Relaxed structures from a DFT study of Co on Ge's site in Ge (Fd-3m)

They can include metastable forms and reference structures, such as a clean host or a free molecule. Learned potentials proposed many of the starting structures, and made any amorphous part.

A periodic cell (CoGe53, charge -1), relaxed in r2SCAN with forces of up to 0.10 eV/Å left:
54
Lattice="8.5147 -8.5147 0 8.5147 0 8.5147 0 -8.5147 8.5147" pbc="T T T"
Ge 7.967 -6.563 1.911
Ge 1.957 -0.543 1.909
Ge 4.968 -3.547 2.12
Ge 9.256 -10.594 3.469
Ge 6.432 -7.771 3.472
Ge 3.553 -4.96 3.55
Ge 7.809 -9.22 4.911
Ge 4.983 -6.39 4.946
Ge 10.642 -6.388 4.917
Ge 2.122 -3.536 4.95
Ge 7.81 -3.552 4.959
Ge 4.956 -0.706 4.954
Ge 9.275 -13.492 6.442
Ge 6.406 -10.624 6.363
Ge 12.06 -10.643 6.379
Ge 9.224 -7.805 6.36
Ge 3.546 -7.749 6.439
Ge 6.387 -4.968 6.379
Ge 7.815 -12.048 7.792
Ge 4.983 -9.216 7.79
Ge 10.639 -9.219 7.794
Ge 7.81 -6.391 7.793
Ge 13.466 -6.387 7.794
Ge 4.964 -3.551 7.787
Ge 10.639 -3.562 7.795
Ge 2.14 -6.392 8.028
Ge 7.795 -0.702 8.07
Co 9.227 -16.315 9.009
Ge 6.415 -13.506 9.188
Ge 12.119 -13.425 9.243
Ge 14.836 -10.708 9.249
Ge 3.524 -10.615 9.188
Ge 9.231 -10.635 9.235
Ge 6.394 -7.799 9.236
Ge 12.057 -7.809 9.235
Ge 9.219 -4.973 9.235
Ge 10.654 -12.048 10.659
Ge 7.816 -9.214 10.656
Ge 13.467 -9.236 10.661
Ge 4.979 -6.375 10.658
Ge 10.635 -6.394 10.655
Ge 7.793 -3.563 10.661
Ge 12.014 -16.349 11.987
Ge 9.199 -13.531 11.986
Ge 14.917 -13.5 12.108
Ge 6.383 -10.647 12.064
Ge 12.044 -10.626 12.109
Ge 9.226 -7.804 12.109
Ge 13.484 -12.061 13.491
Ge 10.637 -9.209 13.556
Ge 7.817 -6.397 13.555
Ge 12.048 -13.495 14.877
Ge 14.912 -16.362 14.964
Ge 9.186 -10.621 14.97

A periodic cell (CoGe53, charge -1, net moment 2 μB), relaxed in r2SCAN with forces of up to 0.19 eV/Å left:
54
Lattice="8.5147 -8.5147 0 8.5147 0 8.5147 0 -8.5147 8.5147" pbc="T T T"
Ge 7.892 -6.476 2.098
Ge 4.965 -3.549 2.13
Ge 2.047 -0.613 2.097
Ge 9.239 -10.629 3.533
Ge 6.394 -7.791 3.538
Ge 3.544 -4.968 3.549
Ge 7.802 -9.228 4.958
Ge 4.958 -6.391 4.97
Ge 10.653 -6.376 4.963
Ge 2.122 -3.556 4.971
Ge 7.808 -3.54 4.969
Ge 4.974 -0.707 4.968
Ge 9.254 -13.508 6.402
Ge 12.07 -10.651 6.382
Ge 6.387 -10.645 6.381
Ge 3.523 -7.775 6.399
Ge 9.226 -7.803 6.38
Ge 6.378 -4.959 6.382
Ge 7.816 -12.073 7.79
Ge 4.959 -9.216 7.787
Ge 10.647 -9.227 7.796
Ge 7.803 -6.382 7.796
Ge 13.491 -6.393 7.79
Ge 4.965 -3.549 7.817
Ge 10.635 -3.535 7.792
Ge 2.008 -6.515 7.915
Ge 7.919 -0.585 7.906
Ge 6.417 -13.512 9.212
Ge 12.031 -13.515 9.16
Ge 3.52 -10.61 9.211
Ge 9.228 -10.65 9.225
Ge 14.932 -10.61 9.157
Ge 6.38 -7.801 9.224
Ge 12.07 -7.807 9.224
Ge 9.222 -4.958 9.225
Co 9.218 -16.326 9.282
Ge 10.658 -12.081 10.625
Ge 7.81 -9.219 10.635
Ge 13.506 -9.233 10.625
Ge 4.949 -6.372 10.625
Ge 10.639 -6.39 10.636
Ge 7.796 -3.521 10.624
Ge 9.22 -13.49 12.049
Ge 14.904 -13.476 12.041
Ge 12.067 -10.641 12.041
Ge 12.058 -16.325 12.053
Ge 6.388 -10.643 12.059
Ge 9.225 -7.804 12.074
Ge 13.484 -12.06 13.464
Ge 10.653 -9.232 13.484
Ge 7.797 -6.376 13.485
Ge 14.921 -16.345 14.908
Ge 12.069 -13.472 14.899
Ge 9.199 -10.618 14.911

A periodic cell (CoGe53, charge +1), relaxed in r2SCAN with forces of up to 0.14 eV/Å left:
54
Lattice="8.5147 -8.5147 0 8.5147 0 8.5147 0 -8.5147 8.5147" pbc="T T T"
Ge 2.127 -0.647 2.039
Ge 7.807 -6.44 2.051
Ge 4.97 -3.548 2.175
Ge 9.231 -10.618 3.517
Ge 6.381 -7.812 3.533
Ge 3.543 -4.978 3.561
Ge 7.815 -9.21 4.954
Ge 4.953 -6.379 5
Ge 10.646 -6.396 4.953
Ge 2.138 -3.554 4.987
Ge 7.805 -3.54 4.988
Ge 4.99 -0.718 4.992
Ge 9.224 -13.525 6.42
Ge 6.414 -10.654 6.358
Ge 12.066 -10.635 6.393
Ge 3.55 -7.845 6.407
Ge 9.233 -7.805 6.382
Ge 6.4 -4.975 6.396
Ge 7.816 -12.063 7.803
Ge 5.012 -9.239 7.796
Ge 10.639 -9.225 7.806
Ge 7.823 -6.389 7.806
Ge 13.453 -6.376 7.797
Ge 10.652 -3.552 7.804
Ge 4.973 -3.547 7.798
Ge 2.029 -6.549 7.937
Ge 7.921 -0.558 7.928
Ge 6.366 -13.468 9.19
Ge 12.057 -13.523 9.198
Ge 3.58 -10.653 9.19
Ge 9.236 -10.654 9.228
Ge 14.929 -10.605 9.2
Ge 6.413 -7.813 9.226
Ge 12.052 -7.802 9.226
Ge 9.231 -4.961 9.227
Co 9.22 -16.315 9.336
Ge 10.66 -12.082 10.625
Ge 7.826 -9.229 10.645
Ge 13.473 -9.225 10.631
Ge 4.996 -6.384 10.63
Ge 10.639 -6.386 10.645
Ge 7.809 -3.53 10.626
Ge 12.081 -16.305 12.041
Ge 9.235 -13.503 12.03
Ge 14.915 -13.465 12.049
Ge 12.073 -10.66 12.047
Ge 6.404 -10.635 12.072
Ge 9.232 -7.807 12.068
Ge 13.491 -12.064 13.472
Ge 10.657 -9.231 13.473
Ge 7.812 -6.381 13.474
Ge 14.916 -16.281 14.917
Ge 12.056 -13.474 14.871
Ge 9.25 -10.607 14.929

A periodic cell (CoGe53, charge -3), relaxed in r2SCAN:
54
Lattice="8.5147 -8.5147 0 8.5147 0 8.5147 0 -8.5147 8.5147" pbc="T T T"
Ge 8.046 -6.627 2.045
Ge 1.914 -0.446 2.044
Ge 4.973 -3.542 2.089
Ge 9.28 -10.572 3.527
Ge 6.443 -7.756 3.534
Ge 3.569 -4.945 3.567
Ge 7.802 -9.227 4.964
Ge 4.979 -6.387 4.965
Ge 10.668 -6.361 4.974
Ge 2.124 -3.536 4.964
Ge 7.823 -3.545 4.963
Ge 4.969 -0.696 4.962
Ge 9.301 -13.496 6.423
Ge 12.089 -10.658 6.401
Ge 6.397 -10.638 6.411
Ge 9.232 -7.796 6.397
Ge 3.542 -7.734 6.414
Ge 6.372 -4.938 6.401
Ge 7.824 -12.087 7.804
Ge 4.951 -9.207 7.799
Ge 10.658 -9.225 7.813
Ge 7.805 -6.368 7.814
Ge 13.516 -6.388 7.801
Ge 10.639 -3.505 7.804
Ge 2.026 -6.51 7.947
Ge 4.973 -3.54 7.863
Ge 7.92 -0.568 7.945
Co 9.232 -16.313 9.138
Ge 12.035 -13.514 9.173
Ge 9.235 -10.654 9.245
Ge 14.946 -10.591 9.169
Ge 6.378 -7.794 9.245
Ge 12.086 -7.8 9.245
Ge 9.227 -4.937 9.246
Ge 6.481 -13.566 9.261
Ge 3.47 -10.543 9.259
Ge 10.658 -12.097 10.653
Ge 7.811 -9.219 10.657
Ge 13.529 -9.223 10.654
Ge 4.941 -6.368 10.655
Ge 10.65 -6.376 10.656
Ge 7.81 -3.488 10.652
Ge 9.195 -13.532 12.048
Ge 12.026 -16.342 12.056
Ge 14.922 -13.473 12.062
Ge 6.378 -10.653 12.078
Ge 12.065 -10.63 12.063
Ge 9.232 -7.797 12.098
Ge 13.492 -12.054 13.482
Ge 10.656 -9.222 13.522
Ge 7.81 -6.37 13.522
Ge 14.919 -16.373 14.925
Ge 12.075 -13.464 14.931
Ge 9.165 -10.613 14.936

A periodic cell (CoGe53, charge -3, net moment 2 μB), relaxed in r2SCAN with forces of up to 0.20 eV/Å left:
54
Lattice="8.5147 -8.5147 0 8.5147 0 8.5147 0 -8.5147 8.5147" pbc="T T T"
Ge 7.964 -6.557 1.926
Ge 1.958 -0.547 1.925
Ge 4.967 -3.546 2.111
Ge 9.295 -10.589 3.492
Ge 6.44 -7.732 3.493
Ge 3.556 -4.957 3.571
Ge 7.808 -9.22 4.903
Ge 10.642 -6.388 4.909
Ge 4.972 -6.407 4.959
Ge 7.827 -3.552 4.96
Ge 2.106 -3.542 4.959
Ge 4.962 -0.686 4.961
Ge 9.281 -13.489 6.433
Ge 12.073 -10.655 6.387
Ge 6.404 -10.625 6.37
Ge 9.224 -7.806 6.365
Ge 3.542 -7.749 6.432
Ge 6.374 -4.957 6.387
Ge 7.796 -12.072 7.794
Ge 4.956 -9.235 7.794
Ge 10.644 -9.224 7.798
Ge 7.804 -6.386 7.798
Ge 13.493 -6.376 7.792
Ge 4.966 -3.549 7.832
Ge 10.652 -3.538 7.791
Ge 2.082 -6.438 7.937
Ge 7.874 -0.639 7.966
Co 9.238 -16.303 9.076
Ge 12.065 -13.479 9.209
Ge 9.224 -10.65 9.234
Ge 14.904 -10.64 9.2
Ge 6.377 -7.805 9.234
Ge 12.073 -7.804 9.234
Ge 9.225 -4.958 9.233
Ge 6.417 -13.513 9.263
Ge 3.513 -10.612 9.263
Ge 10.642 -12.082 10.657
Ge 7.806 -9.222 10.655
Ge 13.506 -9.224 10.654
Ge 4.946 -6.387 10.657
Ge 10.642 -6.388 10.655
Ge 7.805 -3.525 10.653
Ge 12.005 -16.389 12.008
Ge 9.156 -13.539 12.008
Ge 14.916 -13.493 12.072
Ge 6.378 -10.65 12.085
Ge 12.052 -10.628 12.072
Ge 9.225 -7.805 12.107
Ge 13.483 -12.062 13.474
Ge 10.645 -9.227 13.536
Ge 7.803 -6.385 13.536
Ge 12.048 -13.497 14.887
Ge 14.915 -16.376 14.956
Ge 9.168 -10.629 14.954

A periodic cell (CoGe53, charge -2, net moment 1 μB), relaxed in r2SCAN with forces of up to 0.17 eV/Å left:
54
Lattice="8.5147 -8.5147 0 8.5147 0 8.5147 0 -8.5147 8.5147" pbc="T T T"
Ge 8.007 -6.595 2.016
Ge 1.931 -0.493 2.016
Ge 4.972 -3.54 2.108
Ge 9.267 -10.587 3.517
Ge 6.433 -7.762 3.522
Ge 3.563 -4.951 3.558
Ge 7.804 -9.224 4.955
Ge 4.982 -6.383 4.96
Ge 10.66 -6.368 4.96
Ge 2.127 -3.534 4.959
Ge 7.82 -3.544 4.965
Ge 4.968 -0.697 4.965
Ge 9.289 -13.482 6.425
Ge 6.399 -10.634 6.401
Ge 12.076 -10.647 6.393
Ge 9.232 -7.797 6.386
Ge 3.557 -7.744 6.419
Ge 6.384 -4.951 6.394
Ge 7.822 -12.069 7.808
Ge 4.966 -9.21 7.806
Ge 10.653 -9.219 7.811
Ge 7.811 -6.377 7.811
Ge 13.5 -6.384 7.805
Ge 4.975 -3.539 7.831
Ge 10.643 -3.524 7.806
Ge 2.107 -6.427 7.943
Ge 7.869 -0.627 7.987
Co 9.25 -16.29 9.089
Ge 6.458 -13.541 9.242
Ge 12.082 -13.465 9.212
Ge 3.489 -10.566 9.242
Ge 9.237 -10.643 9.246
Ge 14.903 -10.638 9.208
Ge 6.387 -7.792 9.246
Ge 12.078 -7.801 9.244
Ge 9.228 -4.95 9.244
Ge 10.659 -12.073 10.662
Ge 7.817 -9.212 10.659
Ge 13.504 -9.226 10.661
Ge 4.961 -6.369 10.664
Ge 10.645 -6.384 10.657
Ge 7.805 -3.52 10.659
Ge 12.028 -16.343 12.039
Ge 9.199 -13.523 12.033
Ge 14.923 -13.482 12.085
Ge 6.384 -10.646 12.071
Ge 12.059 -10.625 12.086
Ge 9.232 -7.797 12.108
Ge 13.49 -12.054 13.489
Ge 10.65 -9.216 13.54
Ge 7.812 -6.38 13.54
Ge 14.918 -16.367 14.945
Ge 12.069 -13.473 14.916
Ge 9.175 -10.616 14.95

A periodic cell (CoGe53, charge -2, net moment 3 μB), relaxed in r2SCAN with forces of up to 0.17 eV/Å left:
54
Lattice="8.5147 -8.5147 0 8.5147 0 8.5147 0 -8.5147 8.5147" pbc="T T T"
Ge 7.87 -6.441 2.035
Ge 2.069 -0.647 2.035
Ge 4.966 -3.548 2.131
Ge 9.267 -10.627 3.523
Ge 6.405 -7.759 3.522
Ge 3.548 -4.967 3.567
Ge 7.811 -9.217 4.921
Ge 10.642 -6.388 4.928
Ge 4.957 -6.406 4.975
Ge 2.111 -3.558 4.976
Ge 7.82 -3.539 4.976
Ge 4.975 -0.692 4.975
Ge 9.255 -13.508 6.419
Ge 12.071 -10.652 6.387
Ge 6.398 -10.629 6.364
Ge 3.518 -7.772 6.419
Ge 9.225 -7.804 6.373
Ge 6.376 -4.959 6.388
Ge 7.802 -12.066 7.785
Ge 4.959 -9.227 7.785
Ge 10.644 -9.225 7.795
Ge 7.805 -6.385 7.795
Ge 13.49 -6.381 7.787
Ge 4.965 -3.549 7.825
Ge 10.648 -3.543 7.786
Ge 1.998 -6.515 7.918
Ge 7.931 -0.585 7.908
Ge 6.392 -13.483 9.237
Ge 12.025 -13.516 9.168
Ge 3.543 -10.639 9.237
Ge 9.223 -10.648 9.227
Ge 14.938 -10.608 9.164
Ge 6.377 -7.805 9.225
Ge 12.072 -7.804 9.225
Ge 9.227 -4.96 9.227
Co 9.219 -16.324 9.299
Ge 10.65 -12.082 10.629
Ge 7.806 -9.22 10.643
Ge 13.511 -9.226 10.626
Ge 4.943 -6.38 10.629
Ge 10.643 -6.39 10.644
Ge 7.803 -3.523 10.627
Ge 12.048 -16.357 12.039
Ge 9.19 -13.494 12.041
Ge 14.904 -13.481 12.041
Ge 12.066 -10.637 12.04
Ge 6.386 -10.642 12.08
Ge 9.225 -7.804 12.086
Ge 13.485 -12.059 13.459
Ge 10.656 -9.235 13.491
Ge 7.795 -6.373 13.491
Ge 14.927 -16.347 14.931
Ge 12.059 -13.487 14.881
Ge 9.198 -10.618 14.931

A periodic cell (CoGe127, charge -1, net moment 2 μB), relaxed in r2SCAN:
128
Lattice="11.353 -11.353 0 11.353 0 11.353 0 -11.353 11.353" pbc="T T T"
Ge 10.742 -9.328 2.097
Ge 7.825 -6.406 2.123
Ge 4.947 -3.526 2.123
Ge 2.031 -0.602 2.096
Ge 12.075 -13.462 3.535
Ge 9.238 -10.631 3.538
Ge 6.388 -7.808 3.543
Ge 3.544 -4.963 3.542
Ge 10.636 -12.068 4.963
Ge 7.804 -9.228 4.964
Ge 13.491 -9.216 4.966
Ge 4.966 -6.386 4.96
Ge 10.649 -6.386 4.961
Ge 2.124 -3.547 4.962
Ge 7.805 -3.548 4.959
Ge 4.968 -0.704 4.964
Ge 12.065 -16.319 6.386
Ge 9.225 -13.48 6.391
Ge 14.903 -13.484 6.38
Ge 6.385 -10.639 6.386
Ge 12.063 -10.643 6.377
Ge 3.548 -7.803 6.385
Ge 9.221 -7.801 6.379
Ge 6.385 -4.966 6.382
Ge 10.643 -14.905 7.804
Ge 7.8 -12.062 7.803
Ge 13.483 -12.062 7.797
Ge 4.959 -9.23 7.804
Ge 10.644 -9.222 7.796
Ge 16.326 -9.22 7.802
Ge 2.122 -6.395 7.806
Ge 7.803 -6.385 7.805
Ge 13.483 -6.378 7.804
Ge 4.966 -3.549 7.806
Ge 10.647 -3.538 7.803
Ge 7.811 -0.704 7.8
Ge 12.096 -19.184 9.243
Ge 9.227 -16.326 9.228
Ge 14.9 -16.327 9.223
Ge 6.381 -13.478 9.229
Ge 12.066 -13.482 9.222
Ge 17.744 -13.482 9.221
Ge 3.525 -10.608 9.239
Ge 9.223 -10.64 9.221
Ge 14.904 -10.644 9.221
Ge 6.379 -7.804 9.222
Ge 12.06 -7.802 9.221
Ge 9.223 -4.961 9.221
Ge 10.654 -17.759 10.636
Ge 7.808 -14.899 10.642
Ge 13.481 -14.905 10.64
Ge 4.949 -12.051 10.633
Ge 10.645 -12.06 10.637
Ge 16.325 -12.061 10.639
Ge 7.8 -9.225 10.64
Ge 13.483 -9.222 10.636
Ge 19.176 -9.234 10.632
Ge 10.644 -6.381 10.64
Ge 16.32 -6.384 10.64
Ge 7.808 -3.544 10.648
Ge 13.471 -3.526 10.635
Ge 2.034 -9.326 10.734
Ge 4.961 -6.392 10.651
Ge 10.731 -0.611 10.728
Ge 14.875 -19.185 12.015
Ge 17.738 -16.32 12.048
Ge 20.6 -13.456 12.012
Co 12.057 -22 12.076
Ge 9.275 -19.211 12.065
Ge 6.386 -16.319 12.056
Ge 12.067 -16.334 12.063
Ge 9.227 -13.478 12.065
Ge 14.904 -13.484 12.06
Ge 3.497 -13.427 12.065
Ge 6.371 -10.638 12.063
Ge 12.064 -10.641 12.062
Ge 17.753 -10.648 12.062
Ge 9.221 -7.802 12.06
Ge 14.9 -7.804 12.063
Ge 12.057 -4.952 12.062
Ge 13.491 -17.761 13.472
Ge 10.65 -14.904 13.471
Ge 16.325 -14.904 13.476
Ge 7.801 -12.055 13.472
Ge 13.485 -12.062 13.477
Ge 19.181 -12.07 13.472
Ge 4.945 -9.214 13.473
Ge 10.643 -9.22 13.477
Ge 16.324 -9.229 13.471
Ge 7.802 -6.379 13.477
Ge 13.476 -6.381 13.471
Ge 10.636 -3.521 13.47
Ge 14.887 -22.006 14.892
Ge 12.054 -19.177 14.888
Ge 17.736 -19.161 14.891
Ge 9.228 -16.323 14.894
Ge 14.896 -16.324 14.891
Ge 20.583 -16.31 14.89
Ge 6.383 -13.478 14.896
Ge 12.062 -13.48 14.898
Ge 17.745 -13.476 14.891
Ge 9.224 -10.643 14.899
Ge 14.902 -10.641 14.901
Ge 12.064 -7.803 14.901
Ge 16.321 -17.737 16.311
Ge 13.483 -14.9 16.315
Ge 19.162 -14.895 16.312
Ge 10.649 -12.055 16.318
Ge 16.324 -12.062 16.315
Ge 7.805 -9.221 16.316
Ge 13.478 -9.228 16.321
Ge 10.643 -6.38 16.314
Ge 17.739 -21.997 17.737
Ge 14.903 -19.152 17.742
Ge 20.582 -19.158 17.739
Ge 12.061 -16.318 17.737
Ge 17.74 -16.315 17.732
Ge 9.223 -13.482 17.732
Ge 14.899 -13.477 17.738
Ge 12.062 -10.643 17.754
Ge 19.159 -17.736 19.152
Ge 16.321 -14.897 19.154
Ge 13.485 -12.064 19.174
Ge 10.641 -9.221 19.174
Ge 20.596 -22.03 20.588
Ge 17.746 -19.158 20.579
Ge 14.898 -16.31 20.58
Ge 12.029 -13.456 20.593

A periodic cell (CoGe127, charge -2, net moment 1 μB), relaxed in r2SCAN:
128
Lattice="11.353 -11.353 0 11.353 0 11.353 0 -11.353 11.353" pbc="T T T"
Ge 10.837 -9.44 2.021
Ge 1.924 -0.502 2.02
Ge 7.84 -6.419 2.107
Ge 4.933 -3.513 2.107
Ge 12.09 -13.433 3.507
Ge 9.265 -10.618 3.514
Ge 6.396 -7.805 3.542
Ge 3.548 -4.957 3.542
Ge 10.633 -12.073 4.948
Ge 7.819 -9.235 4.944
Ge 10.656 -6.402 4.941
Ge 2.118 -3.531 4.941
Ge 4.954 -0.698 4.943
Ge 13.495 -9.211 4.951
Ge 4.969 -6.384 4.954
Ge 7.803 -3.55 4.955
Ge 12.075 -16.309 6.378
Ge 9.229 -13.478 6.391
Ge 14.901 -13.481 6.372
Ge 6.396 -10.631 6.377
Ge 12.063 -10.643 6.363
Ge 3.552 -7.8 6.383
Ge 9.224 -7.806 6.372
Ge 6.386 -4.967 6.384
Ge 10.643 -14.909 7.801
Ge 7.799 -12.063 7.799
Ge 13.479 -12.059 7.792
Ge 4.968 -9.228 7.796
Ge 10.648 -9.226 7.791
Ge 16.327 -9.221 7.801
Ge 2.123 -6.389 7.799
Ge 7.81 -6.391 7.799
Ge 13.484 -6.377 7.802
Ge 4.962 -3.542 7.799
Ge 10.649 -3.539 7.804
Ge 7.809 -0.703 7.8
Ge 9.234 -16.33 9.234
Ge 14.904 -16.324 9.219
Ge 6.379 -13.473 9.232
Ge 12.066 -13.483 9.22
Ge 17.742 -13.485 9.22
Ge 3.539 -10.591 9.244
Ge 9.223 -10.64 9.22
Ge 14.902 -10.646 9.22
Ge 6.383 -7.801 9.22
Ge 12.06 -7.803 9.22
Ge 9.22 -4.963 9.22
Ge 12.116 -19.177 9.252
Ge 10.654 -17.768 10.639
Ge 7.808 -14.899 10.64
Ge 13.48 -14.907 10.642
Ge 4.942 -12.053 10.637
Ge 10.644 -12.062 10.638
Ge 16.327 -12.059 10.642
Ge 7.8 -9.226 10.642
Ge 13.482 -9.223 10.638
Ge 19.183 -9.232 10.635
Ge 4.98 -6.373 10.647
Ge 10.647 -6.378 10.642
Ge 16.318 -6.385 10.64
Ge 7.795 -3.557 10.648
Ge 13.471 -3.517 10.637
Ge 2.11 -9.258 10.748
Ge 10.686 -0.648 10.789
Co 12.08 -21.975 11.907
Ge 14.92 -19.141 12.028
Ge 17.741 -16.318 12.048
Ge 20.564 -13.493 12.026
Ge 9.311 -19.248 12.081
Ge 6.386 -16.319 12.057
Ge 12.068 -16.339 12.065
Ge 9.227 -13.48 12.069
Ge 14.906 -13.486 12.061
Ge 3.459 -13.392 12.081
Ge 6.368 -10.638 12.066
Ge 12.063 -10.643 12.065
Ge 17.759 -10.648 12.066
Ge 9.22 -7.8 12.06
Ge 14.899 -7.805 12.069
Ge 12.057 -4.947 12.065
Ge 13.489 -17.766 13.481
Ge 10.652 -14.907 13.475
Ge 16.326 -14.907 13.481
Ge 7.8 -12.055 13.475
Ge 13.486 -12.065 13.48
Ge 19.183 -12.072 13.483
Ge 4.943 -9.216 13.483
Ge 10.641 -9.22 13.48
Ge 16.328 -9.23 13.475
Ge 7.8 -6.379 13.481
Ge 13.475 -6.378 13.475
Ge 10.635 -3.52 13.481
Ge 14.855 -22.021 14.864
Ge 12.038 -19.212 14.858
Ge 17.737 -19.165 14.898
Ge 9.225 -16.329 14.894
Ge 14.894 -16.324 14.898
Ge 20.586 -16.316 14.898
Ge 6.377 -13.482 14.895
Ge 12.063 -13.483 14.905
Ge 17.741 -13.474 14.898
Ge 9.224 -10.644 14.905
Ge 14.903 -10.642 14.905
Ge 12.063 -7.803 14.905
Ge 16.321 -17.739 16.318
Ge 13.484 -14.901 16.325
Ge 19.162 -14.898 16.317
Ge 10.649 -12.057 16.324
Ge 16.321 -12.064 16.327
Ge 7.806 -9.222 16.325
Ge 13.476 -9.229 16.324
Ge 10.643 -6.384 16.327
Ge 17.731 -22.005 17.733
Ge 14.899 -19.158 17.744
Ge 12.053 -16.327 17.733
Ge 17.741 -16.318 17.741
Ge 9.22 -13.486 17.736
Ge 20.591 -19.17 17.757
Ge 14.888 -13.468 17.758
Ge 12.062 -10.644 17.765
Ge 19.162 -17.742 19.16
Ge 16.318 -14.897 19.16
Ge 13.476 -12.057 19.202
Ge 10.649 -9.23 19.201
Ge 20.596 -22.049 20.609
Ge 17.746 -19.164 20.586
Ge 14.892 -16.308 20.587
Ge 12.006 -13.451 20.617

A periodic cell (CoGe127, net moment 1 μB), relaxed in r2SCAN:
128
Lattice="11.353 -11.353 0 11.353 0 11.353 0 -11.353 11.353" pbc="T T T"
Ge 10.699 -9.299 2.025
Ge 2.06 -0.647 2.025
Ge 7.811 -6.389 2.132
Ge 4.964 -3.54 2.132
Ge 12.068 -13.457 3.505
Ge 9.243 -10.635 3.508
Ge 6.385 -7.804 3.543
Ge 3.548 -4.967 3.542
Ge 10.642 -12.061 4.944
Ge 13.481 -9.226 4.946
Ge 10.647 -6.394 4.946
Ge 2.127 -3.542 4.949
Ge 4.96 -0.706 4.949
Ge 7.811 -9.225 4.952
Ge 4.964 -6.388 4.965
Ge 7.811 -3.543 4.966
Ge 12.063 -16.321 6.381
Ge 9.228 -13.478 6.373
Ge 14.902 -13.482 6.37
Ge 6.385 -10.639 6.382
Ge 12.061 -10.644 6.369
Ge 3.549 -7.803 6.393
Ge 9.225 -7.803 6.37
Ge 6.387 -4.965 6.375
Ge 10.646 -14.898 7.793
Ge 7.808 -12.06 7.792
Ge 13.483 -12.062 7.788
Ge 4.96 -9.225 7.815
Ge 10.643 -9.223 7.788
Ge 16.318 -9.224 7.792
Ge 2.127 -6.395 7.817
Ge 7.804 -6.386 7.795
Ge 13.482 -6.388 7.793
Ge 4.967 -3.549 7.795
Ge 10.644 -3.534 7.82
Ge 7.817 -0.708 7.818
Ge 9.228 -16.315 9.216
Ge 14.903 -16.32 9.221
Ge 6.393 -13.478 9.216
Ge 12.064 -13.478 9.214
Ge 17.739 -13.484 9.219
Ge 9.228 -10.641 9.214
Ge 14.899 -10.644 9.213
Ge 6.384 -7.8 9.22
Ge 12.062 -7.807 9.213
Ge 9.222 -4.967 9.22
Ge 12.09 -19.186 9.267
Ge 3.524 -10.615 9.262
Ge 10.65 -17.738 10.632
Ge 7.812 -14.895 10.64
Ge 13.481 -14.898 10.632
Ge 4.969 -12.056 10.631
Ge 10.645 -12.061 10.635
Ge 16.321 -12.059 10.632
Ge 7.807 -9.222 10.631
Ge 13.482 -9.224 10.633
Ge 19.153 -9.226 10.631
Ge 4.976 -6.376 10.641
Ge 10.647 -6.385 10.632
Ge 16.315 -6.389 10.639
Ge 7.796 -3.556 10.638
Ge 13.479 -3.551 10.633
Ge 2.071 -9.291 10.791
Ge 10.695 -0.65 10.803
Ge 9.234 -19.168 12.039
Ge 14.911 -19.148 12.036
Ge 6.386 -16.319 12.044
Ge 3.538 -13.47 12.038
Ge 20.563 -13.495 12.046
Co 12.062 -21.996 12.066
Ge 12.068 -16.321 12.06
Ge 17.739 -16.319 12.056
Ge 9.229 -13.477 12.065
Ge 14.9 -13.477 12.055
Ge 6.385 -10.636 12.059
Ge 12.063 -10.642 12.059
Ge 17.741 -10.647 12.062
Ge 9.228 -7.805 12.054
Ge 14.897 -7.808 12.063
Ge 12.058 -4.965 12.061
Ge 13.495 -17.74 13.472
Ge 10.65 -14.9 13.475
Ge 16.319 -14.898 13.472
Ge 7.806 -12.056 13.474
Ge 13.484 -12.06 13.479
Ge 19.156 -12.074 13.478
Ge 4.967 -9.211 13.473
Ge 10.645 -9.222 13.478
Ge 16.32 -9.227 13.476
Ge 7.807 -6.387 13.472
Ge 13.478 -6.385 13.476
Ge 10.633 -3.548 13.477
Ge 14.875 -21.999 14.853
Ge 12.062 -19.189 14.85
Ge 17.745 -19.157 14.899
Ge 9.227 -16.317 14.895
Ge 14.902 -16.314 14.898
Ge 20.577 -16.327 14.899
Ge 6.39 -13.479 14.896
Ge 12.062 -13.477 14.902
Ge 17.73 -13.481 14.901
Ge 9.229 -10.644 14.902
Ge 14.899 -10.64 14.904
Ge 12.066 -7.807 14.903
Ge 16.322 -17.737 16.312
Ge 13.482 -14.893 16.319
Ge 19.16 -14.899 16.311
Ge 10.649 -12.056 16.325
Ge 16.314 -12.061 16.324
Ge 7.813 -9.224 16.32
Ge 13.48 -9.225 16.327
Ge 10.644 -6.392 16.321
Ge 17.743 -21.994 17.734
Ge 14.899 -19.16 17.724
Ge 12.066 -16.317 17.735
Ge 17.741 -16.317 17.733
Ge 9.229 -13.478 17.744
Ge 20.583 -19.163 17.751
Ge 14.895 -13.476 17.752
Ge 12.064 -10.641 17.757
Ge 19.159 -17.736 19.155
Ge 16.323 -14.899 19.155
Ge 13.48 -12.054 19.189
Ge 10.651 -9.225 19.188
Ge 20.608 -22.013 20.62
Ge 17.734 -19.157 20.566
Ge 14.901 -16.323 20.566
Ge 12.046 -13.446 20.624
